Relaxed structures: Sr2ScRuO6

One point defect at a time was put into Sr2ScRuO6: Sc-on-Sr antisite; Ru-on-Sr antisite; Li interstitial. The perfect cell has 30 atoms. Its lattice was held, and the atoms relaxed.

A neutral Sc-on-Sr antisite in Sr2ScRuO6 (R-3), 30-atom cell, spin-polarized, not the ground state, relaxed in r2SCAN:
30
Lattice="-5.6579 0 0 -2.829 -4.8999 0 0 0 13.7127" pbc="T T T"
Sc 0 0 0.068
Sr -5.658 -3.267 1.062
O -3.212 -3.152 1.146
O -1.322 -1.206 1.146
O -3.953 -0.542 1.146
Ru -2.829 -1.633 2.257
O -1.849 -3.03 3.418
O -4.529 -1.784 3.418
O -2.11 -0.086 3.418
Sc 0 0 3.972
Sc -5.658 -3.267 4.471
O -7.002 -4.415 5.595
O -3.991 -3.856 5.595
O -5.981 -1.529 5.595
Sr -2.829 -1.633 5.702
Ru 0 0 6.864
O -2.546 -3.315 7.922
O -4.427 -1.037 7.922
O -1.514 -0.547 7.922
Sr -5.658 -3.267 8.099
Sc -2.829 -1.633 9.153
O -5.919 -4.844 10.296
O -4.161 -2.705 10.296
O -6.893 -2.252 10.296
Sr 0 0 10.367
Ru -5.658 -3.267 11.441
O -4.414 -4.291 12.554
O -7.167 -3.832 12.554
O -5.393 -1.677 12.554
Sr -2.829 -1.633 12.584

A neutral Sc-on-Sr antisite in Sr2ScRuO6 (R-3), 30-atom cell, spin-polarized, not the ground state, relaxed in PBEsol:
30
Lattice="-5.6299 0 0 -2.8149 -4.8756 0 0 0 13.6214" pbc="T T T"
Sc 0 0 0.069
Sr -5.63 -3.25 1.038
O -3.205 -3.138 1.138
O -1.31 -1.207 1.138
O -3.93 -0.531 1.138
Ru -2.815 -1.625 2.248
O -1.844 -3.011 3.4
O -4.501 -1.773 3.4
O -2.1 -0.092 3.4
Sc 0 0 3.942
Sc -5.63 -3.25 4.44
O -6.963 -4.399 5.553
O -3.969 -3.83 5.553
O -5.958 -1.522 5.553
Sr -2.815 -1.625 5.665
Ru 0 0 6.811
O -2.521 -3.297 7.868
O -4.41 -1.043 7.868
O -1.514 -0.535 7.868
Sr -5.63 -3.25 8.062
Sc -2.815 -1.625 9.089
O -5.905 -4.821 10.225
O -4.132 -2.704 10.225
O -6.852 -2.227 10.225
Sr 0 0 10.303
Ru -5.63 -3.25 11.364
O -4.397 -4.283 12.474
O -7.14 -3.802 12.474
O -5.352 -1.667 12.474
Sr -2.815 -1.625 12.502

A neutral Ru-on-Sr antisite in Sr2ScRuO6 (R-3), 30-atom cell, spin-polarized, not the ground state, relaxed in r2SCAN:
30
Lattice="-5.6579 0 0 -2.829 -4.8999 0 0 0 13.7127" pbc="T T T"
Sc 0 0 0.106
Sr -5.658 -3.267 0.986
O -3.229 -3.126 1.123
O -1.336 -1.233 1.123
O -3.922 -0.54 1.123
Ru -2.829 -1.633 2.277
O -1.929 -3.04 3.451
O -4.497 -1.709 3.451
O -2.06 -0.15 3.451
Ru 0 0 4.331
Sc -5.658 -3.267 4.358
O -6.924 -4.418 5.598
O -4.027 -3.788 5.598
O -6.022 -1.594 5.598
Sr -2.829 -1.633 5.67
Ru 0 0 6.822
O -2.549 -3.322 7.91
O -4.431 -1.031 7.91
O -1.507 -0.547 7.91
Sr -5.658 -3.267 8.071
Sc -2.829 -1.633 9.116
O -5.915 -4.841 10.286
O -4.166 -2.702 10.286
O -6.893 -2.257 10.286
Sr 0 0 10.357
Ru -5.658 -3.267 11.422
O -4.413 -4.288 12.544
O -7.165 -3.834 12.544
O -5.396 -1.678 12.544
Sr -2.829 -1.633 12.582

A neutral Ru-on-Sr antisite in Sr2ScRuO6 (R-3), 30-atom cell, spin-polarized, not the ground state, relaxed in PBEsol:
30
Lattice="-5.6299 0 0 -2.8149 -4.8756 0 0 0 13.6214" pbc="T T T"
Sc 0 0 0.114
Sr -5.63 -3.25 0.935
O -3.232 -3.111 1.116
O -1.32 -1.243 1.116
O -3.894 -0.521 1.116
Ru -2.815 -1.625 2.268
O -1.956 -3.063 3.447
O -4.489 -1.65 3.447
O -2 -0.163 3.447
Sc -5.63 -3.25 4.323
Ru 0 0 4.294
O -6.887 -4.401 5.556
O -4.005 -3.764 5.556
O -5.997 -1.586 5.556
Sr -2.815 -1.625 5.633
Ru 0 0 6.77
O -2.528 -3.306 7.849
O -4.414 -1.033 7.849
O -1.503 -0.537 7.849
Sr -5.63 -3.25 8.048
Sc -2.815 -1.625 9.057
O -5.899 -4.819 10.208
O -4.137 -2.699 10.208
O -6.854 -2.233 10.208
Sr 0 0 10.313
Ru -5.63 -3.25 11.342
O -4.393 -4.28 12.46
O -7.14 -3.807 12.46
O -5.357 -1.665 12.46
Sr -2.815 -1.625 12.509

A neutral Li interstitial in Sr2ScRuO6 (R-3), 30-atom cell, spin-polarized, not the ground state, relaxed in r2SCAN:
{"group": "P-1", "cell": {"a": 5.658, "b": 5.658, "c": 13.713, "alpha": 90.0, "beta": 90.0, "gamma": 120.0}, "sites": [["Li", "1g", 0, 0.5, 0.5], ["O", "2i", 0.0339, 0.4645, 0.2524], ["O", "2i", 0.1209, 0.3072, 0.59], ["O", "2i", 0.1233, 0.7917, 0.0924], ["O", "2i", 0.1946, 0.8381, 0.5674], ["O", "2i", 0.21, 0.3495, 0.0823], ["O", "2i", 0.3206, 0.2155, 0.4166], ["O", "2i", 0.3508, 0.1234, 0.9205], ["O", "2i", 0.4433, 0.4505, 0.7608], ["O", "2i", 0.4764, 0.993, 0.2494], ["Ru", "1b", 0, 0, 0.5], ["Ru", "2i", 0.3395, 0.6697, 0.1643], ["Sc", "1a", 0, 0, 0], ["Sc", "2i", 0.3205, 0.6584, 0.6698], ["Sr", "2i", 0.0244, 0.009, 0.2462], ["Sr", "2i", 0.3313, 0.6636, 0.9188], ["Sr", "2i", 0.411, 0.7027, 0.3981]]}

A neutral Li interstitial in Sr2ScRuO6 (R-3), 30-atom cell, spin-polarized, not the ground state, relaxed in PBEsol:
{"group": "P-1", "cell": {"a": 5.63, "b": 5.63, "c": 13.621, "alpha": 90.0, "beta": 90.0, "gamma": 120.0}, "sites": [["Li", "1e", 0.5, 0.5, 0], ["O", "2i", 0.0082, 0.4471, 0.7389], ["O", "2i", 0.1031, 0.7822, 0.9163], ["O", "2i", 0.1368, 0.3481, 0.4173], ["O", "2i", 0.1845, 0.3054, 0.9096], ["O", "2i", 0.2309, 0.8787, 0.4215], ["O", "2i", 0.3307, 0.212, 0.5927], ["O", "2i", 0.3569, 0.1595, 0.0667], ["O", "2i", 0.4271, 0.4627, 0.2462], ["O", "2i", 0.4813, 0.0057, 0.7492], ["Ru", "1a", 0, 0, 0], ["Ru", "2i", 0.3302, 0.6697, 0.3357], ["Sc", "1b", 0, 0, 0.5], ["Sc", "2i", 0.3379, 0.6584, 0.83], ["Sr", "2i", 0.0163, 0.9905, 0.7457], ["Sr", "2i", 0.2903, 0.7025, 0.1032], ["Sr", "2i", 0.3315, 0.6636, 0.5807]]}
